Relaxed structures: Ag6InSn

Biaxial strain was applied to Ag6InSn in the (100) plane. Positive strain is tensile. The atoms and the rest of the lattice relaxed, so that the only stress is the imposed one.

Ag6InSn (P4/mmm), -1% biaxial strain in the (100) plane, relaxed in PBE (VASP):
{"group": "Pmmm", "cell": {"a": 4.202, "b": 4.312, "c": 8.442}, "sites": [["Ag", "1f", 0.5, 0.5, 0], ["Ag", "1h", 0.5, 0.5, 0.5], ["Ag", "2r", 0, 0.5, 0.2522], ["Ag", "2s", 0.5, 0, 0.2522], ["In", "1c", 0, 0, 0.5], ["Sn", "1a", 0, 0, 0]]}

Ag6InSn (P4/mmm), +1% biaxial strain in the (100) plane, relaxed in PBE (VASP):
{"group": "Pmmm", "cell": {"a": 4.175, "b": 4.287, "c": 8.612}, "sites": [["Ag", "1f", 0.5, 0.5, 0], ["Ag", "1h", 0.5, 0.5, 0.5], ["Ag", "2r", 0, 0.5, 0.2523], ["Ag", "2s", 0.5, 0, 0.2524], ["In", "1c", 0, 0, 0.5], ["Sn", "1a", 0, 0, 0]]}

Ag6InSn (P4/mmm), +2% biaxial strain in the (100) plane, relaxed in PBE (VASP):
{"group": "Pmmm", "cell": {"a": 4.112, "b": 4.33, "c": 8.698}, "sites": [["Ag", "1f", 0.5, 0.5, 0], ["Ag", "1h", 0.5, 0.5, 0.5], ["Ag", "2r", 0, 0.5, 0.2523], ["Ag", "2s", 0.5, 0, 0.2524], ["In", "1c", 0, 0, 0.5], ["Sn", "1a", 0, 0, 0]]}

Ag6InSn (P4/mmm), +2% biaxial strain in the (100) plane, other dimensions held, relaxed in PBE (VASP):
{"group": "Pmmm", "cell": {"a": 4.245, "b": 4.33, "c": 8.698}, "sites": [["Ag", "1f", 0.5, 0.5, 0], ["Ag", "1h", 0.5, 0.5, 0.5], ["Ag", "2r", 0, 0.5, 0.2526], ["Ag", "2s", 0.5, 0, 0.2526], ["In", "1c", 0, 0, 0.5], ["Sn", "1a", 0, 0, 0]]}
